Relaxed structures: CaSn2S3

In CaSn2S3, every Sn atom was replaced by Ge or Pb. Each began in the structure of CaSn2S3, and the atoms and the lattice relaxed within its symmetry.

CaSn2S3 (P-3m1), relaxed in r2SCAN+SOC (our DFT code):
{"group": "P-3m1", "cell": {"a": 4.093, "c": 10.105}, "sites": [["Ca", "1a", 0, 0, 0], ["S", "1b", 0, 0, 0.5], ["S", "2d", "1/3", "2/3", 0.8407], ["Sn", "2d", "1/3", "2/3", 0.3322]]}

CaSn2S3 (P-3m1), relaxed in OFR2 (VASP):
{"group": "P-3m1", "cell": {"a": 4.053, "c": 10.017}, "sites": [["Ca", "1a", 0, 0, 0], ["S", "1b", 0, 0, 0.5], ["S", "2d", "1/3", "2/3", 0.841], ["Sn", "2d", "1/3", "2/3", 0.332]]}

CaSn2S3 (P-3m1), relaxed in HISS (our DFT code):
{"group": "P-3m1", "cell": {"a": 4.089, "c": 10.083}, "sites": [["Ca", "1a", 0, 0, 0], ["S", "1b", 0, 0, 0.5], ["S", "2d", "1/3", "2/3", 0.8398], ["Sn", "2d", "1/3", "2/3", 0.3322]]}

CaSn2S3 (P-3m1), relaxed in WC (SIESTA):
{"group": "P-3m1", "cell": {"a": 4.07, "c": 10.042}, "sites": [["Ca", "1a", 0, 0, 0], ["S", "1b", 0, 0, 0.5], ["S", "2d", "1/3", "2/3", 0.8419], ["Sn", "2d", "1/3", "2/3", 0.3315]]}

CaGe2S3 (P-3m1), unstable to distortion according to a learned potential, relaxed in PBEsol (our DFT code):
{"group": "P-3m1", "cell": {"a": 3.861, "c": 9.496}, "sites": [["Ca", "1a", 0, 0, 0], ["Ge", "2d", "1/3", "2/3", 0.3401], ["S", "1b", 0, 0, 0.5], ["S", "2d", "1/3", "2/3", 0.8237]]}

CaGe2S3 (P-3m1), unstable to distortion according to a learned potential, relaxed in r2SCAN (our DFT code):
{"group": "P-3m1", "cell": {"a": 3.907, "c": 9.586}, "sites": [["Ca", "1a", 0, 0, 0], ["Ge", "2d", "1/3", "2/3", 0.34], ["S", "1b", 0, 0, 0.5], ["S", "2d", "1/3", "2/3", 0.8245]]}

CaGe2S3 (P-3m1), unstable to distortion according to a learned potential, relaxed in r2SCAN+SOC (our DFT code):
{"group": "P-3m1", "cell": {"a": 3.906, "c": 9.586}, "sites": [["Ca", "1a", 0, 0, 0], ["Ge", "2d", "1/3", "2/3", 0.34], ["S", "1b", 0, 0, 0.5], ["S", "2d", "1/3", "2/3", 0.8245]]}

CaGe2S3 (P-3m1), unstable to distortion according to a learned potential, relaxed in OFR2 (VASP):
{"group": "P-3m1", "cell": {"a": 3.87, "c": 9.496}, "sites": [["Ca", "1a", 0, 0, 0], ["Ge", "2d", "1/3", "2/3", 0.3399], ["S", "1b", 0, 0, 0.5], ["S", "2d", "1/3", "2/3", 0.8244]]}

CaGe2S3 (P-3m1), unstable to distortion according to a learned potential, relaxed in HISS (our DFT code):
{"group": "P-3m1", "cell": {"a": 3.902, "c": 9.582}, "sites": [["Ca", "1a", 0, 0, 0], ["Ge", "2d", "1/3", "2/3", 0.3397], ["S", "1b", 0, 0, 0.5], ["S", "2d", "1/3", "2/3", 0.8242]]}

CaPb2S3 (P-3m1), relaxed in HSE06 (our DFT code):
{"group": "P-3m1", "cell": {"a": 4.154, "c": 10.265}, "sites": [["Ca", "1a", 0, 0, 0], ["Pb", "2d", "1/3", "2/3", 0.3291], ["S", "1b", 0, 0, 0.5], ["S", "2d", "1/3", "2/3", 0.8454]]}

CaPb2S3 (P-3m1), relaxed in PBEsol (our DFT code):
{"group": "P-3m1", "cell": {"a": 4.108, "c": 10.162}, "sites": [["Ca", "1a", 0, 0, 0], ["Pb", "2d", "1/3", "2/3", 0.3289], ["S", "1b", 0, 0, 0.5], ["S", "2d", "1/3", "2/3", 0.8463]]}

CaPb2S3 (P-3m1), relaxed in LDA (GPAW):
{"group": "P-3m1", "cell": {"a": 4.064, "c": 10.057}, "sites": [["Ca", "1a", 0, 0, 0], ["Pb", "2d", "1/3", "2/3", 0.3289], ["S", "1b", 0, 0, 0.5], ["S", "2d", "1/3", "2/3", 0.8464]]}

CaPb2S3 (P-3m1), relaxed in r2SCAN+SOC (our DFT code):
{"group": "P-3m1", "cell": {"a": 4.151, "c": 10.272}, "sites": [["Ca", "1a", 0, 0, 0], ["Pb", "2d", "1/3", "2/3", 0.3292], ["S", "1b", 0, 0, 0.5], ["S", "2d", "1/3", "2/3", 0.8462]]}

CaPb2S3 (P-3m1), relaxed in OFR2 (VASP):
{"group": "P-3m1", "cell": {"a": 4.113, "c": 10.181}, "sites": [["Ca", "1a", 0, 0, 0], ["Pb", "2d", "1/3", "2/3", 0.3289], ["S", "1b", 0, 0, 0.5], ["S", "2d", "1/3", "2/3", 0.8463]]}

CaPb2S3 (P-3m1), relaxed in HISS (our DFT code):
{"group": "P-3m1", "cell": {"a": 4.145, "c": 10.235}, "sites": [["Ca", "1a", 0, 0, 0], ["Pb", "2d", "1/3", "2/3", 0.3294], ["S", "1b", 0, 0, 0.5], ["S", "2d", "1/3", "2/3", 0.8447]]}

CaPb2S3 (P-3m1), relaxed in WC (SIESTA):
{"group": "P-3m1", "cell": {"a": 4.128, "c": 10.203}, "sites": [["Ca", "1a", 0, 0, 0], ["Pb", "2d", "1/3", "2/3", 0.3285], ["S", "1b", 0, 0, 0.5], ["S", "2d", "1/3", "2/3", 0.8474]]}

CaPb2S3 (P-3m1), held on the lattice of CaSn2S3, relaxed in HSE06 (our DFT code):
{"group": "P-3m1", "cell": {"a": 4.095, "c": 10.103}, "sites": [["Ca", "1a", 0, 0, 0], ["Pb", "2d", "1/3", "2/3", 0.3289], ["S", "1b", 0, 0, 0.5], ["S", "2d", "1/3", "2/3", 0.846]]}

CaPb2S3 (P-3m1), held on the lattice of CaSn2S3, relaxed in PBEsol (our DFT code):
{"group": "P-3m1", "cell": {"a": 4.048, "c": 10.002}, "sites": [["Ca", "1a", 0, 0, 0], ["Pb", "2d", "1/3", "2/3", 0.3286], ["S", "1b", 0, 0, 0.5], ["S", "2d", "1/3", "2/3", 0.8471]]}

CaPb2S3 (P-3m1), held on the lattice of CaSn2S3, relaxed in r2SCAN (our DFT code):
{"group": "P-3m1", "cell": {"a": 4.093, "c": 10.106}, "sites": [["Ca", "1a", 0, 0, 0], ["Pb", "2d", "1/3", "2/3", 0.3287], ["S", "1b", 0, 0, 0.5], ["S", "2d", "1/3", "2/3", 0.8468]]}

CaPb2S3 (P-3m1), held on the lattice of CaSn2S3, relaxed in r2SCAN+SOC (our DFT code):
{"group": "P-3m1", "cell": {"a": 4.093, "c": 10.105}, "sites": [["Ca", "1a", 0, 0, 0], ["Pb", "2d", "1/3", "2/3", 0.329], ["S", "1b", 0, 0, 0.5], ["S", "2d", "1/3", "2/3", 0.8467]]}

CaPb2S3 (P-3m1), held on the lattice of CaSn2S3, relaxed in OFR2 (VASP):
{"group": "P-3m1", "cell": {"a": 4.053, "c": 10.016}, "sites": [["Ca", "1a", 0, 0, 0], ["Pb", "2d", "1/3", "2/3", 0.3286], ["S", "1b", 0, 0, 0.5], ["S", "2d", "1/3", "2/3", 0.8469]]}

CaPb2S3 (P-3m1), held on the lattice of CaSn2S3, relaxed in HISS (our DFT code):
{"group": "P-3m1", "cell": {"a": 4.089, "c": 10.083}, "sites": [["Ca", "1a", 0, 0, 0], ["Pb", "2d", "1/3", "2/3", 0.3291], ["S", "1b", 0, 0, 0.5], ["S", "2d", "1/3", "2/3", 0.8453]]}
